Computed properties of MgCd4ZnO6 (Cm)

This crystal was derived from Mg5ZnO6 (C2/m; itself made from MgO by substitution) by replacing 80% of the Mg by Cd in an ordered pattern.

How was it computed?
Structure relaxed by PBE in the program GPAW. Also run on that structure: r2SCAN+D3(BJ) (VASP). Relaxed separately: the machine-learned potential MACE-MPA-0.

Computing times, on virtual CPUs of a shared server
Method | k-points | One run
PBE (GPAW) | 9×5×9 | 5.7 min on 8 CPUs
r2SCAN+D3(BJ) (VASP) | 9×5×9 | not given
MACE-MPA-0 | n/a | under 1 s on 1 CPU
One run is the wall time to compute the 12-atom cell from scratch, at fixed geometry with those k-points, plus any analysis of its bands, orbitals and charges, which differs between methods.

Where are the atoms?
Monoclinic, Cm (No. 8), with a = 14.242 Å, b = 3.254 Å, c = 6.567 Å, β = 103.7°
O 2a (0.9920, 0, 0.763), 2a (0.9990, 0, 0.230), 2a (0.3350, 0, 0.441), 2a (0.3405, 0, 0.900), 2a (0.6593, 0, 0.078), 2a (0.6758, 0, 0.591)
Cd 2a (0.1667, 0, 0.333), 2a (0.1652, 0, 0.833), 2a (0.5006, 0, 0.501), 2a (0.8335, 0, 0.164)
Mg 2a (0.8365, 0, 0.673)
Zn 2a (0.4958, 0, 0.992)

Mg has 6 O at 2.15 to 2.23 Å; Zn has 6 O at 2.15 to 2.26 Å; Cd has 6 O at 2.29 to 2.44 Å.

What does the calculation predict?
Property | PBE | MACE-MPA-0 | r2SCAN+D3(BJ)
Band gap (eV) | 0.00 | n/a | 0.47
Formation energy (eV/atom) | −1.280 | −1.435 | n/a
Volume per atom (Å³) | 12.32 | 12.38 | n/a
Bulk modulus (GPa) | n/a | 132 | n/a

It has no band gap in PBE.

What is known of its stability?
At 0 K, MACE-MPA-0 finds no imaginary vibration in a supercell of 24 atoms. Its PBE energy of mixing from Mg5ZnO6 and Cd5ZnO6 in the C2/m structure is +26 meV/atom.